HgMoO4 (P2/c)

HgMoO4 was built from ZnMoO4 (P2/c) by replacing Zn by Mg, then replacing Mg by Hg.

How was it computed?
r2SCAN: meta-GGA DFT (VASP), gave the structure
HSE06: hybrid DFT (VASP), at the r2SCAN geometry
PBEsol: plane-wave DFT (VASP), relaxed for itself

Computing times, on virtual CPUs of a shared Intel Xeon server
Method | k-points | One run
r2SCAN (VASP) | 7×5×6 | 3 min on 8 CPUs
PBEsol (VASP) | 7×5×6 | 2.8 min on 2 CPUs
rMGGAC (VASP) | 7×5×6 | 94 s on 6 CPUs
TPSS (VASP) | 7×5×6 | 3.6 min on 4 CPUs
DD-r2SCANH (VASP) | 4×3×4 | 18 min on 16 CPUs
HSE06 (VASP) | 4×3×4 | 22 min on 16 CPUs
HSE06+BSE (VASP) | 6×5×5 | 29 min on 16 CPUs
One run is the wall time to compute the 12-atom cell from scratch, at fixed geometry with those k-points, plus any analysis of its bands, orbitals and charges, which differs between methods. One run of DD-r2SCANH (VASP) leaves out the run for its permittivity. The time of a method with +BSE in its name includes its semilocal bands and screening, but not the run whose gap it borrows.

A machine-learned potential finds that this structure, once disturbed, distorts and gains at least 12 meV per atom. Spin-orbit coupling is left out of the properties listed below, though the crystal holds Hg. Optical values are for the mean permittivity over polarisations, from direct transitions, broadened by 0.1 eV or more, and lack excitons, local fields and phonons. They have a k-mesh of their own (10×8×8), which can leave them a few per cent off. For HSE06 they come from the transitions of r2SCAN, all moved by the difference between the direct gaps, which can jump by a few tenths of an eV where that gap changes its k-point or its bands. The onset of absorption is not the band gap. In tests on known crystals, it was typically 23% too low in PBEsol and 8% too low in r2SCAN, but 9% too high with the hybrid HSE06.

Where are the atoms?
data_HgMoO4
_symmetry_space_group_name_H-M 'P2/c'
_symmetry_Int_Tables_number 13
_cell_length_a 5.219
_cell_length_b 5.911
_cell_length_c 5.094
_cell_angle_alpha 90
_cell_angle_beta 90.6
_cell_angle_gamma 90
loop_
_atom_site_label
_atom_site_fract_x
_atom_site_fract_y
_atom_site_fract_z
O1 0.2672 0.1268 0.1173
O2 0.3045 0.5936 0.0436
Hg1 0 0.2184 0.75
Mo1 0.5 0.3114 0.25

What does the calculation predict?
Method | Band gap (eV) | Formation energy (eV/atom) | Volume per atom (Å³) | Onset of strong absorption (10 per μm), in eV
r2SCAN | 1.98 | −1.569 | 13.10 | 2.79
HSE06 | 2.94 | n/a | n/a | 3.67
PBEsol | 1.55 | −1.479 | 12.93 | 2.40

In r2SCAN the gap is indirect; the valence edge is mainly O p and Hg d; the conduction edge is mainly Mo d and Hg s. Excitons were added by the Bethe-Salpeter equation (HSE06+BSE, in VASP), on r2SCAN bands moved rigidly to the gap of HSE06. In tests, such excitons' binding energies lay 10 to 90% above those of published calculations. The ions are held still. In a polar crystal their screening weakens the real binding, at times severalfold if it is well under 1 eV. The equation's k-mesh and limited bands can put its refractive index 5% off, or 10% near the absorption edge. HSE06's gap is often 1 to 3 eV too narrow in a wide-gap crystal, and about 1 eV in a thin film, which puts the excitons too low by as much, and an index up to 15% too high. In HSE06+BSE, the lowest direct exciton's binding energy is 0.38 eV, the lowest bright exciton's energy is 2.78 eV and the mean refractive index at 589 nm is 2.69. The binding energy counts from the smallest direct gap, and that exciton is bright.

What has been measured?
A sample of this composition has been made, with a cell that fits C2/c (Jeitschko et al., 1973).

What is known of its stability?
At 0 K, the machine-learned potential SevenNet-l3i5 finds almost no stiffness against one strain.